Y6GaAlN8 (P3m1)

This crystal was built from In6GaAlN8 (P3m1; itself made from In3GaN4 by substitution) by replacing In by Y.

PBEsol: plane-wave DFT (VASP), gave the structure
HSE06@PBE: hybrid DFT (GPAW), at the PBEsol geometry
MACE-MPA-0: machine-learned potential, relaxed for itself

Computing times, on virtual CPUs of a shared server
Method | k-points | One run
PBEsol (VASP) | 5×5×5 | not given
LAK (VASP) | 5×5×5 | not given
HSE06@PBE (GPAW) | 3×3×3 | 4.7 min on 6 CPUs
MACE-MPA-0 | n/a | under 1 s on 1 CPU
One run is the wall time to compute the 16-atom cell from scratch, at fixed geometry with those k-points, plus any analysis of its bands, orbitals and charges, which differs between methods.

The cell's proportions changed by 23% as it relaxed.

data_Y6GaAlN8
_symmetry_space_group_name_H-M 'P3m1'
_symmetry_Int_Tables_number 156
_cell_length_a 7.549
_cell_length_b 7.549
_cell_length_c 4.993
_cell_angle_alpha 90
_cell_angle_beta 90
_cell_angle_gamma 120
loop_
_atom_site_label
_atom_site_fract_x
_atom_site_fract_y
_atom_site_fract_z
N1 0.3007 0.1504 0.9237
N2 0.3333 0.6667 0.8774
N3 0 0 0.3673
N4 0.0242 0.5121 0.4242
Al1 0 0 0.9866
Ga1 0.3333 0.6667 0.4828
Y1 0.3207 0.1603 0.4574
Y2 0.0107 0.5053 0.9567

Band gap (eV): PBEsol gives 1.10, HSE06@PBE gives 2.14
Formation energy (eV/atom): PBEsol gives −1.454, MACE-MPA-0 gives −1.360
Volume per atom (Å³): PBEsol gives 15.40, MACE-MPA-0 gives 15.99
Bulk modulus (GPa): MACE-MPA-0 gives 99
Harmonic-mean electron mass (m_e): PBEsol gives 0.376
Harmonic-mean hole mass (m_e): PBEsol gives 0.47

In PBEsol the gap is direct; the valence edge is mainly N p.

At 0 K, MACE-MPA-0 finds no imaginary vibration in a supercell of 32 atoms.